Computed properties of CoAg4Cu5 (P3m1)

The starting structure is that of Ag (P6_3/mmc), with 1/2 of the Ag replaced by Cu and 1/10 of the Ag replaced by Co in one ordered arrangement.

How was it computed?
We optimised the atoms and lattice with plane-wave r2SCAN in VASP, keeping the symmetry. We then ran LDA (Quantum ESPRESSO) on the result. For comparison we relaxed it with PBEsol (GPAW) and the machine-learned potential PET-OMat-S.

Computing times, on virtual CPUs of a shared AMD EPYC server
Method | k-points | One run
r2SCAN (VASP) | 13×13×2 | not given
PBEsol (GPAW) | 13×13×2 | 5.1 min on 8 CPUs
LDA (Quantum ESPRESSO) | 13×13×2 | not given
PET-OMat-S | n/a | under 1 s on 1 CPU
PBEsol+DMFT (w2dynamics) | 14×14×2 | not given
One run is the wall time to compute the 10-atom cell from scratch, at fixed geometry with those k-points, plus any analysis of its bands, orbitals and charges, which differs between methods. DMFT's k-points and times are for primitive cells, which can have fewer atoms, and one run covers its bands and all the iterations of its loop.

r2SCAN tends to overstate a metal's moments. Optical values are for the mean permittivity over polarisations, from direct transitions, broadened by 0.1 eV or more, and lack excitons, local fields and phonons. They have a k-mesh of their own (18×18×4), which can leave them a few per cent off. Free electrons have Gaussian fillings of 0.2 eV here, and an assumed damping of 0.1 eV. In tests on known metals, the reflectance of orange or red light was typically 5 points off, but up to 30 in coloured ones such as copper and gold. In tests on known crystals, the index and extinction at 193 nm were typically 0.1 off, and at times 0.6. The spins were started parallel, and another order may lie lower.

What does the calculation predict?
Property | r2SCAN | PBEsol | PET-OMat-S | LDA
Formation energy (eV/atom) | 0.172 | 0.163 | 0.165 | n/a
Spin moment per atom (μB) | 0.19 | 0.17 | n/a | 0.00
Volume per atom (Å³) | 13.99 | 13.62 | 14.30 | n/a
Reflectance at 589 nm (%) | 72.8 | 72.0 | n/a | n/a
Refractive index at 589 nm | 1.23 | 1.31 | n/a | n/a
Extinction coefficient at 193 nm | 1.50 | 1.50 | n/a | n/a

It has no band gap in r2SCAN. Dynamical mean-field theory (PBEsol+DMFT in w2dynamics; U = 7.3 eV and J = 0.88 eV on Co d) describes the paramagnet at 600 K. Such results depend on U and J. The paramagnet is a bad metal, in which d electrons of Co scatter too strongly to form quasiparticles, so it has no mass enhancement. It has unscreened d moments of up to 1.7 μB.

What is known of its stability?
At 0 K, PET-OMat-S finds no imaginary vibration at the zone centre. In r2SCAN it is unstable against its elements.

Where are the atoms?
Trigonal, P3m1 (No. 156), with a = 2.716 Å, c = 21.899 Å
Co 1b (1/3, 2/3, 0.5680)
Cu 1b (1/3, 2/3, 0.3615), 1a (0, 0, 0.6584), 1b (1/3, 2/3, 0.7485), 1a (0, 0, 0.8382), 1b (1/3, 2/3, 0.9276)
Ag 1a (0, 0, 0.0298), 1b (1/3, 2/3, 0.1447), 1a (0, 0, 0.2595), 1a (0, 0, 0.4638)